Relaxed structures: ZrNbRu2

In ZrNbRu2, every Nb atom was replaced by V, Hf or Ta. Each began in the structure of ZrNbRu2, and the atoms and the lattice relaxed within its symmetry.

ZrNbRu2 (Fm-3m), relaxed in AM05 (Quantum ESPRESSO):
{"group": "Fm-3m", "cell": {"a": 6.361}, "sites": [["Nb", "4b", 0, 0, 0.5], ["Ru", "8c", 0.25, 0.25, 0.25], ["Zr", "4a", 0, 0, 0]]}

ZrNbRu2 (Fm-3m), relaxed in TM (VASP):
{"group": "Fm-3m", "cell": {"a": 6.397}, "sites": [["Nb", "4b", 0, 0, 0.5], ["Ru", "8c", 0.25, 0.25, 0.25], ["Zr", "4a", 0, 0, 0]]}

ZrNbRu2 (Fm-3m), relaxed in SCAN (GPAW):
{"group": "Fm-3m", "cell": {"a": 6.396}, "sites": [["Nb", "4b", 0, 0, 0.5], ["Ru", "8c", 0.25, 0.25, 0.25], ["Zr", "4a", 0, 0, 0]]}

ZrNbRu2 (Fm-3m), relaxed in HSE06 (our DFT code):
{"group": "Fm-3m", "cell": {"a": 6.384}, "sites": [["Nb", "4b", 0, 0, 0.5], ["Ru", "8c", 0.25, 0.25, 0.25], ["Zr", "4a", 0, 0, 0]]}

ZrNbRu2 (Fm-3m), relaxed in HISS (our DFT code):
{"group": "Fm-3m", "cell": {"a": 6.375}, "sites": [["Nb", "4b", 0, 0, 0.5], ["Ru", "8c", 0.25, 0.25, 0.25], ["Zr", "4a", 0, 0, 0]]}

ZrNbRu2 (Fm-3m), relaxed in optB88-vdW (CP2K):
{"group": "Fm-3m", "cell": {"a": 6.455}, "sites": [["Nb", "4b", 0, 0, 0.5], ["Ru", "8c", 0.25, 0.25, 0.25], ["Zr", "4a", 0, 0, 0]]}

ZrVRu2 (Fm-3m), relaxed in PBEsol (our DFT code):
{"group": "Fm-3m", "cell": {"a": 6.212}, "sites": [["Ru", "8c", 0.25, 0.25, 0.25], ["V", "4b", 0, 0, 0.5], ["Zr", "4a", 0, 0, 0]]}

ZrVRu2 (Fm-3m), relaxed in AM05 (Quantum ESPRESSO):
{"group": "Fm-3m", "cell": {"a": 6.208}, "sites": [["Ru", "8c", 0.25, 0.25, 0.25], ["V", "4b", 0, 0, 0.5], ["Zr", "4a", 0, 0, 0]]}

ZrVRu2 (Fm-3m), relaxed in TM (VASP):
{"group": "Fm-3m", "cell": {"a": 6.251}, "sites": [["Ru", "8c", 0.25, 0.25, 0.25], ["V", "4b", 0, 0, 0.5], ["Zr", "4a", 0, 0, 0]]}

ZrVRu2 (Fm-3m), relaxed in SCAN (GPAW):
{"group": "Fm-3m", "cell": {"a": 6.243}, "sites": [["Ru", "8c", 0.25, 0.25, 0.25], ["V", "4b", 0, 0, 0.5], ["Zr", "4a", 0, 0, 0]]}

ZrVRu2 (Fm-3m), relaxed in HSE06 (our DFT code):
{"group": "Fm-3m", "cell": {"a": 6.224}, "sites": [["Ru", "8c", 0.25, 0.25, 0.25], ["V", "4b", 0, 0, 0.5], ["Zr", "4a", 0, 0, 0]]}

ZrVRu2 (Fm-3m), relaxed in HISS (our DFT code):
{"group": "Fm-3m", "cell": {"a": 6.213}, "sites": [["Ru", "8c", 0.25, 0.25, 0.25], ["V", "4b", 0, 0, 0.5], ["Zr", "4a", 0, 0, 0]]}

ZrVRu2 (Fm-3m), relaxed in optB88-vdW (CP2K):
{"group": "Fm-3m", "cell": {"a": 6.3}, "sites": [["Ru", "8c", 0.25, 0.25, 0.25], ["V", "4b", 0, 0, 0.5], ["Zr", "4a", 0, 0, 0]]}

ZrHfRu2 (Fm-3m), relaxed in r2SCAN (our DFT code):
{"group": "Fm-3m", "cell": {"a": 6.491}, "sites": [["Hf", "4b", 0, 0, 0.5], ["Ru", "8c", 0.25, 0.25, 0.25], ["Zr", "4a", 0, 0, 0]]}

ZrHfRu2 (Fm-3m), relaxed in PBEsol (our DFT code):
{"group": "Fm-3m", "cell": {"a": 6.442}, "sites": [["Hf", "4b", 0, 0, 0.5], ["Ru", "8c", 0.25, 0.25, 0.25], ["Zr", "4a", 0, 0, 0]]}

ZrHfRu2 (Fm-3m), relaxed in AM05 (Quantum ESPRESSO):
{"group": "Fm-3m", "cell": {"a": 6.44}, "sites": [["Hf", "4b", 0, 0, 0.5], ["Ru", "8c", 0.25, 0.25, 0.25], ["Zr", "4a", 0, 0, 0]]}

ZrHfRu2 (Fm-3m), relaxed in TM (VASP):
{"group": "Fm-3m", "cell": {"a": 6.467}, "sites": [["Hf", "4b", 0, 0, 0.5], ["Ru", "8c", 0.25, 0.25, 0.25], ["Zr", "4a", 0, 0, 0]]}

ZrHfRu2 (Fm-3m), relaxed in SCAN (GPAW):
{"group": "Fm-3m", "cell": {"a": 6.466}, "sites": [["Hf", "4b", 0, 0, 0.5], ["Ru", "8c", 0.25, 0.25, 0.25], ["Zr", "4a", 0, 0, 0]]}

ZrHfRu2 (Fm-3m), relaxed in HSE06 (our DFT code):
{"group": "Fm-3m", "cell": {"a": 6.476}, "sites": [["Hf", "4b", 0, 0, 0.5], ["Ru", "8c", 0.25, 0.25, 0.25], ["Zr", "4a", 0, 0, 0]]}

ZrHfRu2 (Fm-3m), relaxed in HISS (our DFT code):
{"group": "Fm-3m", "cell": {"a": 6.469}, "sites": [["Hf", "4b", 0, 0, 0.5], ["Ru", "8c", 0.25, 0.25, 0.25], ["Zr", "4a", 0, 0, 0]]}

ZrHfRu2 (Fm-3m), relaxed in optB88-vdW (CP2K):
{"group": "Fm-3m", "cell": {"a": 6.521}, "sites": [["Hf", "4b", 0, 0, 0.5], ["Ru", "8c", 0.25, 0.25, 0.25], ["Zr", "4a", 0, 0, 0]]}

ZrTaRu2 (Fm-3m), relaxed in PBEsol (our DFT code):
{"group": "Fm-3m", "cell": {"a": 6.363}, "sites": [["Ru", "8c", 0.25, 0.25, 0.25], ["Ta", "4b", 0, 0, 0.5], ["Zr", "4a", 0, 0, 0]]}

ZrTaRu2 (Fm-3m), relaxed in AM05 (Quantum ESPRESSO):
{"group": "Fm-3m", "cell": {"a": 6.36}, "sites": [["Ru", "8c", 0.25, 0.25, 0.25], ["Ta", "4b", 0, 0, 0.5], ["Zr", "4a", 0, 0, 0]]}

ZrTaRu2 (Fm-3m), relaxed in TM (VASP):
{"group": "Fm-3m", "cell": {"a": 6.393}, "sites": [["Ru", "8c", 0.25, 0.25, 0.25], ["Ta", "4b", 0, 0, 0.5], ["Zr", "4a", 0, 0, 0]]}

ZrTaRu2 (Fm-3m), relaxed in SCAN (GPAW):
{"group": "Fm-3m", "cell": {"a": 6.383}, "sites": [["Ru", "8c", 0.25, 0.25, 0.25], ["Ta", "4b", 0, 0, 0.5], ["Zr", "4a", 0, 0, 0]]}

ZrTaRu2 (Fm-3m), relaxed in HSE06 (our DFT code):
{"group": "Fm-3m", "cell": {"a": 6.384}, "sites": [["Ru", "8c", 0.25, 0.25, 0.25], ["Ta", "4b", 0, 0, 0.5], ["Zr", "4a", 0, 0, 0]]}

ZrTaRu2 (Fm-3m), relaxed in HISS (our DFT code):
{"group": "Fm-3m", "cell": {"a": 6.37}, "sites": [["Ru", "8c", 0.25, 0.25, 0.25], ["Ta", "4b", 0, 0, 0.5], ["Zr", "4a", 0, 0, 0]]}

ZrTaRu2 (Fm-3m), relaxed in optB88-vdW (CP2K):
{"group": "Fm-3m", "cell": {"a": 6.442}, "sites": [["Ru", "8c", 0.25, 0.25, 0.25], ["Ta", "4b", 0, 0, 0.5], ["Zr", "4a", 0, 0, 0]]}

ZrHfRu2 (Fm-3m), held on the lattice of ZrNbRu2, relaxed in r2SCAN (our DFT code):
{"group": "Fm-3m", "cell": {"a": 6.411}, "sites": [["Hf", "4b", 0, 0, 0.5], ["Ru", "8c", 0.25, 0.25, 0.25], ["Zr", "4a", 0, 0, 0]]}

ZrHfRu2 (Fm-3m), held on the lattice of ZrNbRu2, relaxed in PBEsol (our DFT code):
{"group": "Fm-3m", "cell": {"a": 6.365}, "sites": [["Hf", "4b", 0, 0, 0.5], ["Ru", "8c", 0.25, 0.25, 0.25], ["Zr", "4a", 0, 0, 0]]}

ZrHfRu2 (Fm-3m), held on the lattice of ZrNbRu2, relaxed in AM05 (Quantum ESPRESSO):
{"group": "Fm-3m", "cell": {"a": 6.361}, "sites": [["Hf", "4b", 0, 0, 0.5], ["Ru", "8c", 0.25, 0.25, 0.25], ["Zr", "4a", 0, 0, 0]]}

ZrHfRu2 (Fm-3m), held on the lattice of ZrNbRu2, relaxed in TM (VASP):
{"group": "Fm-3m", "cell": {"a": 6.397}, "sites": [["Hf", "4b", 0, 0, 0.5], ["Ru", "8c", 0.25, 0.25, 0.25], ["Zr", "4a", 0, 0, 0]]}

ZrHfRu2 (Fm-3m), held on the lattice of ZrNbRu2, relaxed in SCAN (GPAW):
{"group": "Fm-3m", "cell": {"a": 6.396}, "sites": [["Hf", "4b", 0, 0, 0.5], ["Ru", "8c", 0.25, 0.25, 0.25], ["Zr", "4a", 0, 0, 0]]}

ZrHfRu2 (Fm-3m), held on the lattice of ZrNbRu2, relaxed in HSE06 (our DFT code):
{"group": "Fm-3m", "cell": {"a": 6.384}, "sites": [["Hf", "4b", 0, 0, 0.5], ["Ru", "8c", 0.25, 0.25, 0.25], ["Zr", "4a", 0, 0, 0]]}

ZrHfRu2 (Fm-3m), held on the lattice of ZrNbRu2, relaxed in HISS (our DFT code):
{"group": "Fm-3m", "cell": {"a": 6.375}, "sites": [["Hf", "4b", 0, 0, 0.5], ["Ru", "8c", 0.25, 0.25, 0.25], ["Zr", "4a", 0, 0, 0]]}

ZrHfRu2 (Fm-3m), held on the lattice of ZrNbRu2, relaxed in optB88-vdW (CP2K):
{"group": "Fm-3m", "cell": {"a": 6.455}, "sites": [["Hf", "4b", 0, 0, 0.5], ["Ru", "8c", 0.25, 0.25, 0.25], ["Zr", "4a", 0, 0, 0]]}
